Relaxed structures: Nb6WC2N5

One point defect at a time was put into Nb6WC2N5: N-on-C antisite (next to 6 Nb); N vacancy (site 3 of 5); Nb vacancy (site 1 of 6). The perfect cell has 28 atoms. Its lattice was held, and the atoms relaxed.

A neutral N-on-C antisite (next to 6 Nb) in Nb6WC2N5 (P1), 28-atom cell, relaxed in r2SCAN:
28
Lattice="0 -5.9222 0 -6.2838 -1.4806 -0.0202 -0.5036 1.4806 -8.1965" pbc="T T T"
N -6.453 -4.445 -7.445
N -6.453 -1.477 -7.444
Nb -4.788 -2.961 -7.236
Nb -4.784 0 -7.237
N -2.766 -2.966 -6.261
N -2.769 0.005 -6.269
Nb -1.123 -4.442 -6.058
Nb -1.121 -1.481 -6.061
N -5.4 -5.922 -5.094
C -5.401 -2.96 -5.092
Nb -3.742 -4.441 -4.88
Nb -3.742 -1.481 -4.878
N -1.773 -4.439 -3.877
N -1.768 -1.483 -3.868
Nb -6.354 -4.441 -3.726
Nb -6.354 -1.481 -3.726
C -4.297 -4.444 -2.733
C -4.297 -1.478 -2.734
W -2.708 -5.923 -2.539
W -2.709 -2.961 -2.541
N -0.733 -2.959 -1.566
N -0.734 -0.002 -1.566
Nb -5.311 -5.923 -1.38
Nb -5.312 -2.96 -1.383
N -3.293 -5.927 -0.422
N -3.294 -2.956 -0.423
Nb -1.662 -4.442 -0.21
Nb -1.662 -1.48 -0.21

A neutral N-on-C antisite (next to 6 Nb) in Nb6WC2N5 (P1), 28-atom cell, relaxed in PBEsol:
28
Lattice="0 -5.8847 0 -6.2459 -1.4712 -0.019 -0.4991 1.4712 -8.1447" pbc="T T T"
N -6.412 -4.417 -7.395
N -6.411 -1.468 -7.394
Nb -4.757 -2.943 -7.192
Nb -4.754 0 -7.191
N -2.75 -2.947 -6.221
N -2.752 0.005 -6.229
Nb -1.115 -4.414 -6.018
Nb -1.114 -1.471 -6.022
N -5.366 -5.885 -5.06
C -5.367 -2.941 -5.059
Nb -3.717 -4.414 -4.852
Nb -3.717 -1.471 -4.851
N -1.759 -4.411 -3.854
N -1.753 -1.473 -3.846
Nb -6.316 -4.414 -3.701
Nb -6.317 -1.471 -3.701
C -4.276 -4.415 -2.716
C -4.276 -1.469 -2.716
W -2.688 -5.885 -2.522
W -2.689 -2.942 -2.524
N -0.724 -2.94 -1.556
N -0.725 -0.002 -1.556
Nb -5.282 -5.885 -1.369
Nb -5.284 -2.942 -1.371
N -3.276 -5.889 -0.419
N -3.277 -2.938 -0.419
Nb -1.653 -4.414 -0.207
Nb -1.652 -1.471 -0.208

A neutral N vacancy (site 3 of 5) in Nb6WC2N5 (P1), 28-atom cell, relaxed in r2SCAN:
27
Lattice="0 -5.9222 0 -6.2838 -1.4806 -0.0202 -0.5036 1.4806 -8.1965" pbc="T T T"
N -6.451 -4.44 -7.455
N -6.46 -1.482 -7.459
Nb -4.778 -2.96 -7.235
Nb -4.811 -0.002 -7.249
N -2.756 -2.962 -6.261
Nb -1.1 -4.437 -6.058
Nb -1.106 -1.488 -6.055
C -5.392 -5.912 -5.095
C -5.399 -2.968 -5.081
Nb -3.756 -4.429 -4.859
Nb -3.758 -1.489 -4.861
N -1.782 -4.443 -3.884
N -1.782 -1.478 -3.884
Nb -6.359 -4.445 -3.725
Nb -6.365 -1.478 -3.734
C -4.293 -4.434 -2.726
C -4.297 -1.489 -2.728
W -2.709 -5.921 -2.54
W -2.706 -2.962 -2.533
N -0.74 -2.961 -1.568
N -0.737 -0.001 -1.566
Nb -5.309 -5.921 -1.386
Nb -5.31 -2.963 -1.38
N -3.286 -5.931 -0.415
N -3.282 -2.952 -0.41
Nb -1.662 -4.442 -0.204
Nb -1.65 -1.481 -0.236

A neutral N vacancy (site 3 of 5) in Nb6WC2N5 (P1), 28-atom cell, relaxed in PBEsol:
27
Lattice="0 -5.8847 0 -6.2459 -1.4712 -0.019 -0.4991 1.4712 -8.1447" pbc="T T T"
N -6.408 -4.413 -7.402
N -6.421 -1.472 -7.406
Nb -4.748 -2.942 -7.19
Nb -4.778 -0.002 -7.201
N -2.742 -2.943 -6.221
Nb -1.096 -4.411 -6.019
Nb -1.101 -1.477 -6.017
C -5.36 -5.873 -5.063
C -5.364 -2.95 -5.048
Nb -3.728 -4.403 -4.834
Nb -3.73 -1.477 -4.836
N -1.767 -4.415 -3.86
N -1.766 -1.469 -3.86
Nb -6.321 -4.417 -3.699
Nb -6.327 -1.469 -3.708
C -4.272 -4.406 -2.71
C -4.276 -1.48 -2.712
W -2.689 -5.884 -2.523
W -2.686 -2.943 -2.516
N -0.731 -2.941 -1.558
N -0.728 -0.002 -1.556
Nb -5.28 -5.883 -1.374
Nb -5.281 -2.945 -1.368
N -3.271 -5.893 -0.413
N -3.266 -2.935 -0.407
Nb -1.652 -4.414 -0.202
Nb -1.641 -1.472 -0.23

A neutral Nb vacancy (site 1 of 6) in Nb6WC2N5 (P1), 28-atom cell, relaxed in r2SCAN:
27
Lattice="0 -5.9222 0 -6.2838 -1.4806 -0.0202 -0.5036 1.4806 -8.1965" pbc="T T T"
N -6.424 -1.48 -7.479
N -6.423 -4.443 -7.348
Nb -4.768 -3 -7.271
Nb -4.792 0.037 -7.249
N -2.754 -2.959 -6.292
N -2.774 -0.004 -6.268
Nb -1.105 -4.436 -6.041
Nb -1.109 -1.49 -6.049
C -5.408 -5.928 -5.085
C -5.41 -2.957 -5.095
Nb -3.744 -4.441 -4.875
Nb -3.752 -1.484 -4.888
N -1.79 -1.479 -3.875
N -1.777 -4.446 -3.848
Nb -6.338 -4.422 -3.678
Nb -6.364 -1.503 -3.676
C -4.3 -4.367 -2.751
C -4.313 -1.544 -2.756
W -2.816 -5.935 -2.477
W -2.727 -2.946 -2.548
N -0.796 -2.866 -1.605
N -0.832 -0.091 -1.601
Nb -5.327 -2.965 -1.458
N -3.301 -2.967 -0.434
N -3.17 -5.904 -0.346
Nb -1.517 -4.454 -0.266
Nb -1.661 -1.476 -0.219

A neutral Nb vacancy (site 1 of 6) in Nb6WC2N5 (P1), 28-atom cell, relaxed in PBEsol:
27
Lattice="0 -5.8847 0 -6.2459 -1.4712 -0.019 -0.4991 1.4712 -8.1447" pbc="T T T"
N -6.388 -1.471 -7.418
N -6.385 -4.415 -7.296
Nb -4.742 -2.979 -7.234
Nb -4.765 0.036 -7.213
N -2.738 -2.94 -6.254
N -2.758 -0.004 -6.228
Nb -1.098 -4.409 -5.999
Nb -1.102 -1.48 -6.007
C -5.373 -5.891 -5.056
C -5.376 -2.939 -5.062
Nb -3.72 -4.413 -4.851
Nb -3.727 -1.475 -4.863
N -1.775 -1.468 -3.851
N -1.766 -4.419 -3.827
Nb -6.297 -4.4 -3.647
Nb -6.323 -1.488 -3.647
C -4.277 -4.338 -2.737
C -4.289 -1.533 -2.742
W -2.792 -5.897 -2.465
W -2.706 -2.928 -2.531
N -0.788 -2.848 -1.592
N -0.825 -0.092 -1.59
Nb -5.298 -2.945 -1.437
N -3.277 -2.95 -0.43
N -3.153 -5.865 -0.348
Nb -1.51 -4.424 -0.261
Nb -1.651 -1.467 -0.213
